Relaxed structures: TiPdSi

The crystal structure of TiPdSi was changed from Pnma to P63mc or P-62m. The composition was held, and the atoms and the lattice relaxed within each structure's symmetry.

TiPdSi (Pnma), relaxed in r2SCAN (our DFT code):
{"group": "Pnma", "cell": {"a": 6.335, "b": 3.767, "c": 7.391}, "sites": [["Pd", "4c", 0.1454, 0.25, 0.4377], ["Si", "4c", 0.2452, 0.75, 0.6259], ["Ti", "4c", 0.0294, 0.25, 0.8237]]}

TiPdSi (Pnma), relaxed in optB88-vdW (VASP):
{"group": "Pnma", "cell": {"a": 6.359, "b": 3.79, "c": 7.442}, "sites": [["Pd", "4c", 0.1461, 0.25, 0.4374], ["Si", "4c", 0.2477, 0.75, 0.6252], ["Ti", "4c", 0.0304, 0.25, 0.8227]]}

TiPdSi (Pnma), relaxed in mBEEF (VASP):
{"group": "Pnma", "cell": {"a": 6.309, "b": 3.74, "c": 7.358}, "sites": [["Pd", "4c", 0.1447, 0.25, 0.4376], ["Si", "4c", 0.2438, 0.75, 0.6264], ["Ti", "4c", 0.0309, 0.25, 0.8253]]}

TiPdSi (Pnma), relaxed in HSE06 (our DFT code):
{"group": "Pnma", "cell": {"a": 6.328, "b": 3.747, "c": 7.372}, "sites": [["Pd", "4c", 0.145, 0.25, 0.4378], ["Si", "4c", 0.246, 0.75, 0.6264], ["Ti", "4c", 0.0291, 0.25, 0.8239]]}

TiPdSi (Pnma), relaxed in HSEsol (our DFT code):
{"group": "Pnma", "cell": {"a": 6.279, "b": 3.722, "c": 7.319}, "sites": [["Pd", "4c", 0.1449, 0.25, 0.4381], ["Si", "4c", 0.2458, 0.75, 0.6265], ["Ti", "4c", 0.0292, 0.25, 0.8238]]}

TiPdSi (P63mc), relaxed in PBEsol (our DFT code):
{"group": "P6_3mc", "cell": {"a": 4.114, "c": 6.072}, "sites": [["Pd", "2b", "1/3", "2/3", 0.1903], ["Si", "2b", "1/3", "2/3", 0.7767], ["Ti", "2a", 0, 0, 0.0009]]}

TiPdSi (P63mc), relaxed in optB88-vdW (VASP):
{"group": "P6_3mc", "cell": {"a": 4.148, "c": 6.202}, "sites": [["Pd", "2b", "1/3", "2/3", 0.1873], ["Si", "2b", "1/3", "2/3", 0.7795], ["Ti", "2a", 0, 0, 0.0012]]}

TiPdSi (P63mc), relaxed in HSE06 (our DFT code):
{"group": "P6_3mc", "cell": {"a": 4.105, "c": 6.184}, "sites": [["Pd", "2b", "1/3", "2/3", 0.1858], ["Si", "2b", "1/3", "2/3", 0.7805], ["Ti", "2a", 0, 0, 0.0015]]}

TiPdSi (P63mc), relaxed in HSEsol (our DFT code):
{"group": "P6_3mc", "cell": {"a": 4.08, "c": 6.12}, "sites": [["Pd", "2b", "1/3", "2/3", 0.1865], ["Si", "2b", "1/3", "2/3", 0.7795], ["Ti", "2a", 0, 0, 0.0018]]}

TiPdSi (P-62m), relaxed in optB88-vdW (VASP):
{"group": "P-62m", "cell": {"a": 6.473, "c": 3.723}, "sites": [["Pd", "3g", 0, 0.742, 0.5], ["Si", "1a", 0, 0, 0], ["Si", "2d", "1/3", "2/3", 0.5], ["Ti", "3f", 0, 0.4134, 0]]}

TiPdSi (P-62m), relaxed in HSE06 (our DFT code):
{"group": "P-62m", "cell": {"a": 6.404, "c": 3.709}, "sites": [["Pd", "3g", 0, 0.7422, 0.5], ["Si", "1a", 0, 0, 0], ["Si", "2d", "1/3", "2/3", 0.5], ["Ti", "3f", 0, 0.4147, 0]]}

TiPdSi (P-62m), relaxed in HSEsol (our DFT code):
{"group": "P-62m", "cell": {"a": 6.352, "c": 3.688}, "sites": [["Pd", "3g", 0, 0.7428, 0.5], ["Si", "1a", 0, 0, 0], ["Si", "2d", "1/3", "2/3", 0.5], ["Ti", "3f", 0, 0.4153, 0]]}
